Relaxed structures: AuHS

In AuHS, a fraction x of the S atoms was replaced by Se. Every composition used one cell of 12 atoms with 4 of these sites, and the atoms and the lattice relaxed.

AuHS (Aem2), relaxed in rVV10:
{"group": "Aem2", "cell": {"a": 4.824, "b": 7.295, "c": 6.331}, "sites": [["Au", "4a", 0, 0, 0.0002], ["H", "4c", 0.405, 0.25, 0.3099], ["S", "4c", 0.3056, 0.25, 0.5125]]}

AuHS (Aem2), relaxed in HSE06+D3(BJ):
{"group": "Aem2", "cell": {"a": 4.681, "b": 7.174, "c": 6.215}, "sites": [["Au", "4a", 0, 0, 0.0007], ["H", "4c", 0.4132, 0.25, 0.3096], ["S", "4c", 0.3063, 0.25, 0.5123]]}

Au4H4SeS3 (Cm), relaxed in HSE06+D3(BJ):
{"group": "Cm", "cell": {"a": 11.429, "b": 7.176, "c": 6.267, "beta": 122.76}, "sites": [["Au", "4b", 0.25, 0.2503, 0.9982], ["Au", "4b", 0.2537, 0.2549, 0.5013], ["H", "2a", 0.0428, 0, 0.5033], ["H", "2a", 0.0465, 0.5, 0.9821], ["H", "2a", 0.4517, 0, 0.3878], ["H", "2a", 0.4536, 0.5, 0.8951], ["S", "2a", 0.0997, 0.5, 0.8346], ["S", "2a", 0.3998, 0, 0.1357], ["S", "2a", 0.4067, 0.5, 0.6449], ["Se", "2a", 0.0917, 0, 0.3272]]}

Au2H2SeS (Cm), relaxed in rVV10:
{"group": "Cm", "cell": {"a": 6.365, "b": 7.322, "c": 5.125, "beta": 90.85}, "sites": [["Au", "4b", 0.2541, 0.2454, 0.0077], ["H", "2a", 0.0433, 0.5, 0.6029], ["H", "2a", 0.0604, 0, 0.3855], ["S", "2a", 0.2639, 0, 0.3035], ["Se", "2a", 0.2693, 0.5, 0.6926]]}

Au2H2SeS (Cm), relaxed in r2SCAN+D3(BJ) (doubtful: it relaxed to a cell whose proportions differ from the given one's by over 8%):
{"group": "Cm", "cell": {"a": 6.182, "b": 6.954, "c": 5.361, "beta": 90.8}, "sites": [["Au", "4b", 0.2556, 0.2454, 0.0072], ["H", "2a", 0.0416, 0.5, 0.6137], ["H", "2a", 0.0571, 0, 0.375], ["S", "2a", 0.2648, 0, 0.2981], ["Se", "2a", 0.2704, 0.5, 0.6988]]}

Au2H2SeS (Cm), relaxed in HSE06+D3(BJ):
{"group": "Cm", "cell": {"a": 6.288, "b": 7.198, "c": 4.917, "beta": 90.95}, "sites": [["Au", "4b", 0.2464, 0.2454, 0.9927], ["H", "2a", 0.4383, 0, 0.6014], ["H", "2a", 0.4553, 0.5, 0.4099], ["S", "2a", 0.2365, 0, 0.6934], ["Se", "2a", 0.2318, 0.5, 0.31]]}

Au4H4Se3S (Cm), relaxed in HSE06+D3(BJ):
{"group": "Cm", "cell": {"a": 11.995, "b": 7.12, "c": 6.317, "beta": 121.28}, "sites": [["Au", "4b", 0.2502, 0.2503, 0.9925], ["Au", "4b", 0.2534, 0.255, 0.4981], ["H", "2a", 0.0506, 0, 0.5011], ["H", "2a", 0.0543, 0.5, 0.0143], ["H", "2a", 0.444, 0, 0.4053], ["H", "2a", 0.4452, 0.5, 0.8786], ["S", "2a", 0.4004, 0.5, 0.633], ["Se", "2a", 0.092, 0.5, 0.8257], ["Se", "2a", 0.0982, 0, 0.3271], ["Se", "2a", 0.4081, 0, 0.1433]]}

AuHSe (Aem2), relaxed in rVV10:
{"group": "Aem2", "cell": {"a": 6.114, "b": 6.62, "c": 6.227}, "sites": [["Au", "4a", 0, 0, 0.4886], ["H", "4c", 0.3589, 0.25, 0.2117], ["Se", "4c", 0.3044, 0.25, 0.9771]]}

AuHSe (Aem2), relaxed in r2SCAN+D3(BJ):
{"group": "Aem2", "cell": {"a": 6.46, "b": 6.102, "c": 6.084}, "sites": [["Au", "4a", 0, 0, 0.4872], ["H", "4c", 0.3447, 0.25, 0.2136], ["Se", "4c", 0.2979, 0.25, 0.9766]]}

AuHSe (Aem2), relaxed in HSE06+D3(BJ):
{"group": "Aem2", "cell": {"a": 6.078, "b": 6.175, "c": 6.166}, "sites": [["Au", "4a", 0, 0, 0.01], ["H", "4c", 0.3662, 0.25, 0.2902], ["Se", "4c", 0.3097, 0.25, 0.5224]]}
